Relaxed structures: GeSi2

A uniaxial stress strained GeSi2 along [001]. Positive strain is tensile. Indices refer to the conventional cell of the ordered crystal (Cm). On the hexagonal axes of the simpler crystal in which Si and Ge aren't told apart, [001] is of the type <10-11>. The atoms and the rest of the lattice relaxed, so that the only stress is the imposed one.

GeSi2 (Cm), -0.75% uniaxial strain along [001], relaxed in PBE (GPAW):
{"group": "Cm", "cell": {"a": 14.639, "b": 3.926, "c": 9.307, "beta": 105.88}, "sites": [["Ge", "2a", 0.0878, 0.5, 0.7425], ["Ge", "2a", 0.2017, 0, 0.4658], ["Ge", "2a", 0.2453, 0.5, 0.9263], ["Ge", "2a", 0.4234, 0.5, 0.4078], ["Si", "2a", 0.0346, 0.5, 0.131], ["Si", "2a", 0.0759, 0, 0.5895], ["Si", "2a", 0.1306, 0, 0.1972], ["Si", "2a", 0.2575, 0, 0.0809], ["Si", "2a", 0.3001, 0.5, 0.5378], ["Si", "2a", 0.37, 0.5, 0.7991], ["Si", "2a", 0.4099, 0, 0.2525], ["Si", "2a", 0.4633, 0, 0.8696]]}

GeSi2 (Cm), +0.75% uniaxial strain along [001], relaxed in PBE (GPAW):
{"group": "Cm", "cell": {"a": 14.584, "b": 3.918, "c": 9.447, "beta": 106.15}, "sites": [["Ge", "2a", 0.0876, 0.5, 0.7423], ["Ge", "2a", 0.2012, 0, 0.4652], ["Ge", "2a", 0.2455, 0.5, 0.9265], ["Ge", "2a", 0.4232, 0.5, 0.4077], ["Si", "2a", 0.0342, 0.5, 0.1303], ["Si", "2a", 0.076, 0, 0.5897], ["Si", "2a", 0.1309, 0, 0.1979], ["Si", "2a", 0.2574, 0, 0.0807], ["Si", "2a", 0.3005, 0.5, 0.5384], ["Si", "2a", 0.3697, 0.5, 0.7984], ["Si", "2a", 0.41, 0, 0.2528], ["Si", "2a", 0.4637, 0, 0.8702]]}

GeSi2 (Cm), +1.5% uniaxial strain along [001], relaxed in PBE (GPAW):
{"group": "Cm", "cell": {"a": 14.558, "b": 3.914, "c": 9.518, "beta": 106.3}, "sites": [["Ge", "2a", 0.0875, 0.5, 0.7422], ["Ge", "2a", 0.201, 0, 0.4648], ["Ge", "2a", 0.2456, 0.5, 0.9266], ["Ge", "2a", 0.4231, 0.5, 0.4076], ["Si", "2a", 0.034, 0.5, 0.13], ["Si", "2a", 0.0761, 0, 0.5897], ["Si", "2a", 0.1311, 0, 0.1982], ["Si", "2a", 0.2573, 0, 0.0806], ["Si", "2a", 0.3007, 0.5, 0.5386], ["Si", "2a", 0.3695, 0.5, 0.7981], ["Si", "2a", 0.4101, 0, 0.2529], ["Si", "2a", 0.4639, 0, 0.8705]]}

GeSi2 (Cm), +1.5% uniaxial strain along [001], other dimensions held, relaxed in PBE (GPAW):
{"group": "Cm", "cell": {"a": 14.63, "b": 3.922, "c": 9.518, "beta": 106.21}, "sites": [["Ge", "2a", 0.0876, 0.5, 0.7423], ["Ge", "2a", 0.2011, 0, 0.465], ["Ge", "2a", 0.2455, 0.5, 0.9265], ["Ge", "2a", 0.4232, 0.5, 0.4078], ["Si", "2a", 0.0341, 0.5, 0.1301], ["Si", "2a", 0.076, 0, 0.5896], ["Si", "2a", 0.1311, 0, 0.1981], ["Si", "2a", 0.2574, 0, 0.0807], ["Si", "2a", 0.3006, 0.5, 0.5386], ["Si", "2a", 0.3695, 0.5, 0.7983], ["Si", "2a", 0.41, 0, 0.2528], ["Si", "2a", 0.4639, 0, 0.8704]]}
